Relaxed structures: V2CSi

Films of V2CSi with (11-20) faces were cut to different thicknesses. Each has the bulk's composition, and bare surfaces. Indices refer to the conventional cell of the ordered crystal (R-3m). The in-plane lattice was held at the bulk's, and all atoms relaxed.

The (11-20) surface of V2CSi (R-3m), 4.3 Å film, relaxed in r2SCAN (VASP):
12
Lattice="6.5784 0.0014 0 -1.2612 4.8248 0 0 0 15.8714" pbc="T T F"
C 3.289 0.001 6.466
Si -0.631 2.412 6.733
V 1.727 1.118 6.767
V 3.591 3.708 6.767
Si 0 0 7.936
V 4.12 1.098 7.936
C 2.659 2.413 7.936
V 1.197 3.728 7.936
V 1.727 1.118 9.104
Si -0.631 2.412 9.138
V 3.591 3.708 9.104
C 3.289 0.001 9.406

The (11-20) surface of V2CSi (R-3m), 5.7 Å film, relaxed in r2SCAN (VASP):
16
Lattice="6.5784 0.0014 0 -1.2612 4.8248 0 0 0 17.3071" pbc="T T F"
C 3.289 0.001 6.411
V 1.693 1.083 6.73
Si -0.631 2.412 6.667
V 3.624 3.743 6.73
V 4.121 1.084 7.901
C 2.659 2.413 7.851
V 1.196 3.743 7.901
Si 0 0 8.167
Si -0.631 2.412 9.14
V 1.827 1.33 9.406
V 3.491 3.496 9.406
C 3.289 0.001 9.456
Si 0 0 10.64
V 4.255 1.33 10.577
V 1.062 3.496 10.577
C 2.659 2.413 10.896

The (11-20) surface of V2CSi (R-3m), 7.2 Å film, relaxed in r2SCAN (VASP):
20
Lattice="6.5784 0.0014 0 -1.2612 4.8248 0 0 0 18.7427" pbc="T T F"
C 3.289 0.001 6.39
V 1.722 1.09 6.717
V 3.595 3.736 6.717
Si -0.631 2.412 6.753
C 2.659 2.413 7.841
V 4.145 1.081 7.892
V 1.172 3.745 7.892
Si 0 0 8.125
C 3.289 0.001 9.371
V 1.81 1.329 9.371
Si -0.631 2.412 9.371
V 3.507 3.497 9.371
Si 0 0 10.618
V 4.145 1.081 10.851
C 2.659 2.413 10.902
V 1.172 3.745 10.851
V 1.722 1.09 12.026
Si -0.631 2.412 11.99
V 3.595 3.736 12.026
C 3.289 0.001 12.353

The (11-20) surface of V2CSi (R-3m), 8.6 Å film, relaxed in r2SCAN (VASP):
24
Lattice="6.5784 0.0014 0 -1.2612 4.8248 0 0 0 20.1784" pbc="T T F"
C 3.289 0.001 6.401
Si -0.631 2.412 6.652
V 1.681 1.051 6.759
V 3.637 3.775 6.759
C 2.659 2.413 7.83
V 4.164 1.082 7.859
V 1.153 3.744 7.859
Si 0 0 8.325
Si -0.631 2.412 9.247
C 3.289 0.001 9.343
V 1.815 1.323 9.356
V 3.502 3.504 9.356
V 4.133 1.091 10.823
C 2.659 2.413 10.835
V 1.184 3.735 10.823
Si 0 0 10.931
Si -0.631 2.412 11.853
C 3.289 0.001 12.348
V 1.783 1.332 12.32
V 3.534 3.494 12.32
V 4.267 1.362 13.42
V 1.05 3.464 13.42
Si 0 0 13.527
C 2.659 2.413 13.778
